Computed properties of TaV4Ga3 (Immm)

The starting structure is a calculated one from the Alexandria database (agm003550483).

Method
The geometry is from r2SCAN (our DFT code, 500 eV cutoff) under symmetry constraints. Values from PBEsol (our DFT code), the machine-learned potential PET-OMat-S and the hybrid HSE06 (our DFT code) follow a separate relaxation.

Computing times, on virtual CPUs of a shared AMD EPYC server
Method | k-points | One run
r2SCAN (our DFT code) | 10×10×10 | 56 s on 2 CPUs
r2SCAN (VASP) | 10×10×10 | not given
PBEsol (our DFT code) | 10×10×10 | 76 s on 1 CPU
r2SCAN+SOC (our DFT code) | 10×10×10 | 2.5 min on 4 CPUs
MS-PBEl (VASP) | 10×10×10 | not given
HSE06 (our DFT code) | 10×10×10 | 83 s on 16 CPUs
PET-OMat-S | n/a | under 1 s on 1 CPU
One run is the wall time to compute the 8-atom cell from scratch, at fixed geometry with those k-points, plus any analysis of its bands, orbitals and charges, which differs between methods.

HSE06 tends to make a metal's bands too wide and its moments too large, so a GGA is often nearer to measurement. The density of states is a broadened average over interpolated bands, and can be 20% or more from the value at the Fermi level itself.

Structure
data_TaV4Ga3
_symmetry_space_group_name_H-M 'Immm'
_symmetry_Int_Tables_number 71
_cell_length_a 3.419
_cell_length_b 4.137
_cell_length_c 16.187
_cell_angle_alpha 90
_cell_angle_beta 90
_cell_angle_gamma 90
loop_
_atom_site_label
_atom_site_fract_x
_atom_site_fract_y
_atom_site_fract_z
V1 0 0 0.2416
V2 0.5 0 0.1273
Ga1 0 0 0.5
Ga2 0 0.5 0.1342
Ta1 0 0 0

Properties
Property | Method and value
Formation energy (eV/atom) | r2SCAN gives −0.214, PBEsol gives −0.189, PET-OMat-S gives −0.155, HSE06 gives −0.271
Bulk modulus (GPa) | PBEsol gives 174, PET-OMat-S gives 152, HSE06 gives 175
Density of states within 0.4 eV of E_F (states/eV per atom) | r2SCAN gives 0.64, PBEsol gives 0.71, HSE06 gives 0.41
Shear modulus (GPa) | PBEsol gives 76, PET-OMat-S gives 66, HSE06 gives 83

Stability
At 0 K, PBEsol finds no imaginary vibration at the zone centre.